Relaxed structures: Nb4AlC3

The amount of Co in Nb4AlC3 was varied, by putting it in place of one Al atom in cells of 48 and 32 atoms. In each cell the atoms and the lattice relaxed.

Nb4AlC3 (P63/mmc), relaxed in r2SCAN+rVV10:
{"group": "P6_3/mmc", "cell": {"a": 3.137, "c": 24.231}, "sites": [["Al", "2c", "1/3", "2/3", 0.25], ["C", "2a", 0, 0, 0], ["C", "4f", "1/3", "2/3", 0.6083], ["Nb", "4e", 0, 0, 0.1572], ["Nb", "4f", "1/3", "2/3", 0.0552]]}

Nb4AlC3 (P63/mmc), relaxed in HSE12:
{"group": "P6_3/mmc", "cell": {"a": 3.12, "c": 24.145}, "sites": [["Al", "2c", "1/3", "2/3", 0.25], ["C", "2a", 0, 0, 0], ["C", "4f", "1/3", "2/3", 0.6079], ["Nb", "4e", 0, 0, 0.1565], ["Nb", "4f", "1/3", "2/3", 0.0551]]}

Co substituting for Al in Nb4AlC3 (P63/mmc), 16.7% Co, spin-polarized, relaxed in r2SCAN:
{"group": "P-62m", "cell": {"a": 5.44, "c": 24.203}, "sites": [["Al", "2c", "1/3", "2/3", 0], ["Al", "3g", 0, 0.3334, 0.5], ["C", "2e", 0, 0, 0.3576], ["C", "4h", "1/3", "2/3", 0.3576], ["C", "6i", 0, 0.3364, 0.14], ["C", "6i", 0, 0.6669, 0.2491], ["Co", "1a", 0, 0, 0], ["Nb", "2e", 0, 0, 0.1934], ["Nb", "4h", "1/3", "2/3", 0.1938], ["Nb", "6i", 0, 0.3333, 0.3041], ["Nb", "6i", 0, 0.6667, 0.4067], ["Nb", "6i", 0, 0.6696, 0.0914]]}

Co substituting for Al in Nb4AlC3 (P63/mmc), 16.7% Co, spin-polarized, relaxed in PBEsol:
{"group": "P-62m", "cell": {"a": 5.4, "c": 24.045}, "sites": [["Al", "2c", "1/3", "2/3", 0], ["Al", "3g", 0, 0.3334, 0.5], ["C", "2e", 0, 0, 0.3574], ["C", "4h", "1/3", "2/3", 0.3574], ["C", "6i", 0, 0.3368, 0.1396], ["C", "6i", 0, 0.6671, 0.2489], ["Co", "1a", 0, 0, 0], ["Nb", "2e", 0, 0, 0.1931], ["Nb", "4h", "1/3", "2/3", 0.1936], ["Nb", "6i", 0, 0.3333, 0.3038], ["Nb", "6i", 0, 0.6667, 0.4065], ["Nb", "6i", 0, 0.6706, 0.0912]]}

Co substituting for Al in Nb4AlC3 (P63/mmc), 16.7% Co, spin-polarized, relaxed in r2SCAN+rVV10:
{"group": "P-62m", "cell": {"a": 5.429, "c": 24.162}, "sites": [["Al", "2c", "1/3", "2/3", 0], ["Al", "3g", 0, 0.3334, 0.5], ["C", "2e", 0, 0, 0.3576], ["C", "4h", "1/3", "2/3", 0.3576], ["C", "6i", 0, 0.3364, 0.14], ["C", "6i", 0, 0.6669, 0.2491], ["Co", "1a", 0, 0, 0], ["Nb", "2e", 0, 0, 0.1934], ["Nb", "4h", "1/3", "2/3", 0.1937], ["Nb", "6i", 0, 0.3333, 0.3041], ["Nb", "6i", 0, 0.6667, 0.4068], ["Nb", "6i", 0, 0.6697, 0.0913]]}

Co substituting for Al in Nb4AlC3 (P63/mmc), 16.7% Co, spin-polarized, relaxed in HSE12 (doubtful):
{"group": "P-62m", "cell": {"a": 5.403, "c": 24.116}, "sites": [["Al", "2c", "1/3", "2/3", 0], ["Al", "3g", 0, 0.3333, 0.5], ["C", "2e", 0, 0, 0.3576], ["C", "4h", "1/3", "2/3", 0.3576], ["C", "6i", 0, 0.3354, 0.1414], ["C", "6i", 0, 0.6667, 0.2495], ["Co", "1a", 0, 0, 0], ["Nb", "2e", 0, 0, 0.1939], ["Nb", "4h", "1/3", "2/3", 0.1944], ["Nb", "6i", 0, 0.3333, 0.3047], ["Nb", "6i", 0, 0.6666, 0.4063], ["Nb", "6i", 0, 0.6671, 0.0927]]}

Co substituting for Al in Nb4AlC3 (P63/mmc), 16.7% Co, spin-polarized, relaxed in HSE06 (doubtful):
{"group": "P-62m", "cell": {"a": 5.409, "c": 24.131}, "sites": [["Al", "2c", "1/3", "2/3", 0], ["Al", "3g", 0, 0.3333, 0.5], ["C", "2e", 0, 0, 0.3576], ["C", "4h", "1/3", "2/3", 0.3576], ["C", "6i", 0, 0.3357, 0.1411], ["C", "6i", 0, 0.6667, 0.2494], ["Co", "1a", 0, 0, 0], ["Nb", "2e", 0, 0, 0.1938], ["Nb", "4h", "1/3", "2/3", 0.1943], ["Nb", "6i", 0, 0.3333, 0.3046], ["Nb", "6i", 0, 0.6666, 0.4063], ["Nb", "6i", 0, 0.6676, 0.0925]]}

Co substituting for Al in Nb4AlC3 (P63/mmc), 25% Co, spin-polarized, relaxed in r2SCAN:
{"group": "P-6m2", "cell": {"a": 3.139, "c": 48.122}, "sites": [["Al", "1b", 0, 0, 0.5], ["Al", "2h", "1/3", "2/3", 0.2476], ["C", "2g", 0, 0, 0.1761], ["C", "2g", 0, 0, 0.3191], ["C", "2h", "1/3", "2/3", 0.0665], ["C", "2h", "1/3", "2/3", 0.4285], ["C", "2i", "2/3", "1/3", 0.1216], ["C", "2i", "2/3", "1/3", 0.3738], ["Co", "1a", 0, 0, 0], ["Nb", "2g", 0, 0, 0.0938], ["Nb", "2g", 0, 0, 0.4017], ["Nb", "2h", "1/3", "2/3", 0.149], ["Nb", "2h", "1/3", "2/3", 0.346], ["Nb", "2i", "2/3", "1/3", 0.0416], ["Nb", "2i", "2/3", "1/3", 0.2009], ["Nb", "2i", "2/3", "1/3", 0.2946], ["Nb", "2i", "2/3", "1/3", 0.4531]]}

Co substituting for Al in Nb4AlC3 (P63/mmc), 25% Co, spin-polarized, relaxed in PBEsol:
{"group": "P-6m2", "cell": {"a": 3.12, "c": 47.593}, "sites": [["Al", "1b", 0, 0, 0.5], ["Al", "2h", "1/3", "2/3", 0.2464], ["C", "2g", 0, 0, 0.1746], ["C", "2g", 0, 0, 0.3183], ["C", "2h", "1/3", "2/3", 0.0646], ["C", "2h", "1/3", "2/3", 0.4281], ["C", "2i", "2/3", "1/3", 0.1199], ["C", "2i", "2/3", "1/3", 0.3732], ["Co", "1a", 0, 0, 0], ["Nb", "2g", 0, 0, 0.092], ["Nb", "2g", 0, 0, 0.4011], ["Nb", "2h", "1/3", "2/3", 0.1474], ["Nb", "2h", "1/3", "2/3", 0.3453], ["Nb", "2i", "2/3", "1/3", 0.0394], ["Nb", "2i", "2/3", "1/3", 0.1994], ["Nb", "2i", "2/3", "1/3", 0.2937], ["Nb", "2i", "2/3", "1/3", 0.4528]]}

Co substituting for Al in Nb4AlC3 (P63/mmc), 25% Co, spin-polarized, relaxed in r2SCAN+rVV10:
{"group": "P-6m2", "cell": {"a": 3.134, "c": 48.021}, "sites": [["Al", "1b", 0, 0, 0.5], ["Al", "2h", "1/3", "2/3", 0.2475], ["C", "2g", 0, 0, 0.1759], ["C", "2g", 0, 0, 0.319], ["C", "2h", "1/3", "2/3", 0.0663], ["C", "2h", "1/3", "2/3", 0.4285], ["C", "2i", "2/3", "1/3", 0.1214], ["C", "2i", "2/3", "1/3", 0.3738], ["Co", "1a", 0, 0, 0], ["Nb", "2g", 0, 0, 0.0936], ["Nb", "2g", 0, 0, 0.4016], ["Nb", "2h", "1/3", "2/3", 0.1489], ["Nb", "2h", "1/3", "2/3", 0.3459], ["Nb", "2i", "2/3", "1/3", 0.0414], ["Nb", "2i", "2/3", "1/3", 0.2008], ["Nb", "2i", "2/3", "1/3", 0.2944], ["Nb", "2i", "2/3", "1/3", 0.4531]]}

Co substituting for Al in Nb4AlC3 (P63/mmc), 25% Co, spin-polarized, relaxed in HSE12 (doubtful):
{"group": "P-6m2", "cell": {"a": 3.12, "c": 48.195}, "sites": [["Al", "1b", 0, 0, 0.5], ["Al", "2h", "1/3", "2/3", 0.2496], ["C", "2g", 0, 0, 0.1784], ["C", "2g", 0, 0, 0.3208], ["C", "2h", "1/3", "2/3", 0.07], ["C", "2h", "1/3", "2/3", 0.4289], ["C", "2i", "2/3", "1/3", 0.1245], ["C", "2i", "2/3", "1/3", 0.3748], ["Co", "1a", 0, 0, 0], ["Nb", "2g", 0, 0, 0.0967], ["Nb", "2g", 0, 0, 0.4024], ["Nb", "2h", "1/3", "2/3", 0.1518], ["Nb", "2h", "1/3", "2/3", 0.3472], ["Nb", "2i", "2/3", "1/3", 0.0459], ["Nb", "2i", "2/3", "1/3", 0.203], ["Nb", "2i", "2/3", "1/3", 0.2964], ["Nb", "2i", "2/3", "1/3", 0.4532]]}

Co substituting for Al in Nb4AlC3 (P63/mmc), 25% Co, spin-polarized, relaxed in HSE06 (doubtful):
{"group": "P-6m2", "cell": {"a": 3.125, "c": 48.185}, "sites": [["Al", "1b", 0, 0, 0.5], ["Al", "2h", "1/3", "2/3", 0.2492], ["C", "2g", 0, 0, 0.178], ["C", "2g", 0, 0, 0.3205], ["C", "2h", "1/3", "2/3", 0.0694], ["C", "2h", "1/3", "2/3", 0.4288], ["C", "2i", "2/3", "1/3", 0.124], ["C", "2i", "2/3", "1/3", 0.3746], ["Co", "1a", 0, 0, 0], ["Nb", "2g", 0, 0, 0.0962], ["Nb", "2g", 0, 0, 0.4022], ["Nb", "2h", "1/3", "2/3", 0.1513], ["Nb", "2h", "1/3", "2/3", 0.347], ["Nb", "2i", "2/3", "1/3", 0.0453], ["Nb", "2i", "2/3", "1/3", 0.2025], ["Nb", "2i", "2/3", "1/3", 0.2961], ["Nb", "2i", "2/3", "1/3", 0.4531]]}
